BaLaSi4 (P2/m)

This crystal was built from BaSrSi4 (P2/m; itself made from BaSi2 by substitution) by replacing Sr by La.

We optimised the atoms and lattice with plane-wave PBEsol in VASP, keeping the symmetry. For comparison we relaxed it with the machine-learned potential PET-OMAD-S.

Computing times, on virtual CPUs of a shared server
Method | k-points | One run
PBEsol (VASP) | 7×9×5 | not given
r2SCAN+D3(BJ) (GPAW) | 7×9×5 | 6.5 min on 2 CPUs
PET-OMAD-S | n/a | under 1 s on 1 CPU
One run is the wall time to compute the 6-atom cell from scratch, at fixed geometry with those k-points, plus any analysis of its bands, orbitals and charges, which differs between methods.

The density of states is a broadened average over interpolated bands, and can be 20% or more from the value at the Fermi level itself.

data_BaLaSi4
_symmetry_space_group_name_H-M 'P2/m'
_symmetry_Int_Tables_number 10
_cell_length_a 4.688
_cell_length_b 4.047
_cell_length_c 7.183
_cell_angle_alpha 90
_cell_angle_beta 90.09
_cell_angle_gamma 90
loop_
_atom_site_label
_atom_site_fract_x
_atom_site_fract_y
_atom_site_fract_z
Si1 0.5462 0.5 0.1604
Si2 0.4666 0 0.3265
La1 0 0 0
Ba1 0 0.5 0.5

Property | Method and value
Formation energy (eV/atom) | PBEsol gives −0.513, PET-OMAD-S gives −0.489
Volume per atom (Å³) | PBEsol gives 22.71, PET-OMAD-S gives 22.41
Bulk modulus (GPa) | PET-OMAD-S gives 67
Density of states at E_F (states/eV per atom) | PBEsol gives 0.49

It has no band gap in PBEsol.

At 0 K, PET-OMAD-S finds it unstable, with imaginary vibration at the zone centre (down to 48i cm⁻¹).